Relaxed structures: GeBi2Te4

In GeBi2Te4, one Bi atom in 8 was replaced by Be, Gd or Lu. All runs used one cell of 28 atoms, in which the atoms and the lattice relaxed.

GeBi2Te4 (R-3m), relaxed in rVV10 (our DFT code):
{"group": "R-3m", "cell": {"a": 4.431, "c": 41.93}, "sites": [["Bi", "6c", 0, 0, 0.4242], ["Ge", "3a", 0, 0, 0], ["Te", "6c", 0, 0, 0.133], ["Te", "6c", 0, 0, 0.2929]]}

GeBi2Te4 (R-3m), relaxed in optB88-vdW (CP2K):
{"group": "R-3m", "cell": {"a": 4.443, "c": 42.4}, "sites": [["Bi", "6c", 0, 0, 0.4237], ["Ge", "3a", 0, 0, 0], ["Te", "6c", 0, 0, 0.132], ["Te", "6c", 0, 0, 0.2932]]}

Be substituting for Bi in GeBi2Te4 (R-3m), 1 in 8, relaxed in rVV10 (our DFT code):
{"group": "R3m", "cell": {"a": 8.751, "c": 42.138}, "sites": [["Be", "3a", 0, 0, 0.5478], ["Bi", "3a", 0, 0, 0.4222], ["Bi", "9b", 0.0001, 0.5, 0.4266], ["Bi", "9b", 0.0054, 0.5027, 0.5771], ["Ge", "3a", 0, 0, 0.9932], ["Ge", "9b", 0.003, 0.5015, 0.0019], ["Te", "3a", 0, 0, 0.1353], ["Te", "3a", 0, 0, 0.2936], ["Te", "3a", 0, 0, 0.7081], ["Te", "3a", 0, 0, 0.8669], ["Te", "9b", 0.0005, 0.5002, 0.7081], ["Te", "9b", 0.0023, 0.5011, 0.2929], ["Te", "9b", 0.0031, 0.5015, 0.1347], ["Te", "9b", 0.1764, 0.3528, 0.203]]}

Gd substituting for Bi in GeBi2Te4 (R-3m), 1 in 8, spin-polarized, relaxed in rVV10 (our DFT code):
{"group": "R3m", "cell": {"a": 8.855, "c": 42.056}, "sites": [["Bi", "3a", 0, 0, 0.0744], ["Bi", "9b", 0.0015, 0.5008, 0.076], ["Bi", "9b", 0.0036, 0.5018, 0.9258], ["Gd", "3a", 0, 0, 0.9192], ["Ge", "3a", 0, 0, 0.4964], ["Ge", "9b", 0.0031, 0.5015, 0.5009], ["Te", "3a", 0, 0, 0.2076], ["Te", "3a", 0, 0, 0.3675], ["Te", "3a", 0, 0, 0.6337], ["Te", "3a", 0, 0, 0.7932], ["Te", "9b", 0.0003, 0.5001, 0.7932], ["Te", "9b", 0.0011, 0.5005, 0.3671], ["Te", "9b", 0.0095, 0.5047, 0.632], ["Te", "9b", 0.1688, 0.3376, 0.541]]}

Lu substituting for Bi in GeBi2Te4 (R-3m), 1 in 8, relaxed in rVV10 (our DFT code):
{"group": "R3m", "cell": {"a": 8.841, "c": 41.973}, "sites": [["Bi", "3a", 0, 0, 0.0743], ["Bi", "9b", 0.0015, 0.5008, 0.076], ["Bi", "9b", 0.0029, 0.5015, 0.9257], ["Ge", "3a", 0, 0, 0.496], ["Ge", "9b", 0.0041, 0.5021, 0.5013], ["Lu", "3a", 0, 0, 0.9192], ["Te", "3a", 0, 0, 0.2075], ["Te", "3a", 0, 0, 0.3672], ["Te", "3a", 0, 0, 0.6339], ["Te", "3a", 0, 0, 0.7932], ["Te", "9b", 0.0009, 0.5005, 0.367], ["Te", "9b", 0.0155, 0.5077, 0.631], ["Te", "9b", 0.167, 0.3341, 0.1268], ["Te", "9b", 0.1717, 0.3433, 0.5419]]}

Lu substituting for Bi in GeBi2Te4 (R-3m), 1 in 8, relaxed in optB88-vdW (CP2K):
{"group": "R3m", "cell": {"a": 8.863, "c": 42.536}, "sites": [["Bi", "3a", 0, 0, 0.0744], ["Bi", "9b", 0.0021, 0.5011, 0.0768], ["Bi", "9b", 0.0037, 0.5018, 0.9254], ["Ge", "3a", 0, 0, 0.4952], ["Ge", "9b", 0.0058, 0.5029, 0.5017], ["Lu", "3a", 0, 0, 0.9174], ["Te", "3a", 0, 0, 0.2073], ["Te", "3a", 0, 0, 0.3683], ["Te", "3a", 0, 0, 0.6328], ["Te", "3a", 0, 0, 0.7935], ["Te", "9b", 0.0015, 0.5008, 0.3682], ["Te", "9b", 0.0187, 0.5094, 0.6295], ["Te", "9b", 0.1671, 0.3343, 0.1271], ["Te", "9b", 0.1722, 0.3444, 0.5417]]}
